Relaxed structures: K3Bi

A uniaxial stress strained K3Bi along [110]. Positive strain is tensile. The atoms and the rest of the lattice relaxed, so that the only stress is the imposed one.

K3Bi (Fm-3m), relaxed in LDA (GPAW):
{"group": "Fm-3m", "cell": {"a": 8.299}, "sites": [["Bi", "4a", 0, 0, 0], ["K", "4b", 0, 0, 0.5], ["K", "8c", 0.25, 0.25, 0.25]]}

K3Bi (Fm-3m), relaxed in rev-vdW-DF2 (CP2K):
{"group": "Fm-3m", "cell": {"a": 8.664}, "sites": [["Bi", "4a", 0, 0, 0], ["K", "4b", 0, 0, 0.5], ["K", "8c", 0.25, 0.25, 0.25]]}

K3Bi (Fm-3m), -1% uniaxial strain along [110], relaxed in r2SCAN (VASP):
{"group": "Immm", "cell": {"a": 6.025, "b": 6.062, "c": 8.693}, "sites": [["Bi", "2a", 0, 0, 0], ["K", "2c", 0, 0, 0.5], ["K", "4j", 0, 0.5, 0.2502]]}

K3Bi (Fm-3m), -1% uniaxial strain along [110], relaxed in PBEsol (VASP):
{"group": "Immm", "cell": {"a": 5.987, "b": 6.021, "c": 8.642}, "sites": [["Bi", "2a", 0, 0, 0], ["K", "2c", 0, 0, 0.5], ["K", "4j", 0, 0.5, 0.2503]]}

K3Bi (Fm-3m), -1% uniaxial strain along [110], relaxed in rev-vdW-DF2 (CP2K):
{"group": "Immm", "cell": {"a": 6.065, "b": 6.099, "c": 8.756}, "sites": [["Bi", "2a", 0, 0, 0], ["K", "2c", 0, 0, 0.5], ["K", "4j", 0, 0.5, 0.2502]]}

K3Bi (Fm-3m), +1% uniaxial strain along [110], relaxed in r2SCAN (VASP):
{"group": "Immm", "cell": {"a": 6.11, "b": 6.147, "c": 8.527}, "sites": [["Bi", "2a", 0, 0, 0], ["K", "2c", 0, 0, 0.5], ["K", "4j", 0, 0.5, 0.2502]]}

K3Bi (Fm-3m), +1% uniaxial strain along [110], relaxed in PBEsol (VASP):
{"group": "Immm", "cell": {"a": 6.073, "b": 6.107, "c": 8.465}, "sites": [["Bi", "2a", 0, 0, 0], ["K", "2c", 0, 0, 0.5], ["K", "4j", 0, 0.5, 0.2503]]}

K3Bi (Fm-3m), +1% uniaxial strain along [110], relaxed in rev-vdW-DF2 (CP2K):
{"group": "Immm", "cell": {"a": 6.153, "b": 6.188, "c": 8.577}, "sites": [["Bi", "2a", 0, 0, 0], ["K", "2c", 0, 0, 0.5], ["K", "4j", 0, 0.5, 0.2502]]}

K3Bi (Fm-3m), +2% uniaxial strain along [110], relaxed in r2SCAN (VASP):
{"group": "Immm", "cell": {"a": 6.133, "b": 6.208, "c": 8.45}, "sites": [["Bi", "2a", 0, 0, 0], ["K", "2c", 0, 0, 0.5], ["K", "4j", 0, 0.5, 0.2505]]}

K3Bi (Fm-3m), +2% uniaxial strain along [110], relaxed in PBEsol (VASP):
{"group": "Immm", "cell": {"a": 6.099, "b": 6.168, "c": 8.383}, "sites": [["Bi", "2a", 0, 0, 0], ["K", "2c", 0, 0, 0.5], ["K", "4j", 0, 0.5, 0.2506]]}

K3Bi (Fm-3m), +2% uniaxial strain along [110], relaxed in LDA (GPAW):
{"group": "Immm", "cell": {"a": 5.92, "b": 5.986, "c": 8.132}, "sites": [["Bi", "2a", 0, 0, 0], ["K", "2c", 0, 0, 0.5], ["K", "4j", 0, 0.5, 0.2502]]}

K3Bi (Fm-3m), +2% uniaxial strain along [110], relaxed in rev-vdW-DF2 (CP2K):
{"group": "Immm", "cell": {"a": 6.179, "b": 6.249, "c": 8.495}, "sites": [["Bi", "2a", 0, 0, 0], ["K", "2c", 0, 0, 0.5], ["K", "4j", 0, 0.5, 0.2505]]}

K3Bi (Fm-3m), +2% uniaxial strain along [110], other dimensions held, relaxed in r2SCAN (VASP):
{"group": "Immm", "cell": {"a": 6.086, "b": 6.208, "c": 8.607}, "sites": [["Bi", "2a", 0, 0, 0], ["K", "2c", 0, 0, 0.5], ["K", "4j", 0, 0.5, 0.251]]}

K3Bi (Fm-3m), +2% uniaxial strain along [110], other dimensions held, relaxed in PBEsol (VASP):
{"group": "Immm", "cell": {"a": 6.047, "b": 6.168, "c": 8.552}, "sites": [["Bi", "2a", 0, 0, 0], ["K", "2c", 0, 0, 0.5], ["K", "4j", 0, 0.5, 0.2511]]}

K3Bi (Fm-3m), +2% uniaxial strain along [110], other dimensions held, relaxed in rev-vdW-DF2 (CP2K):
{"group": "Immm", "cell": {"a": 6.127, "b": 6.249, "c": 8.664}, "sites": [["Bi", "2a", 0, 0, 0], ["K", "2c", 0, 0, 0.5], ["K", "4j", 0, 0.5, 0.251]]}
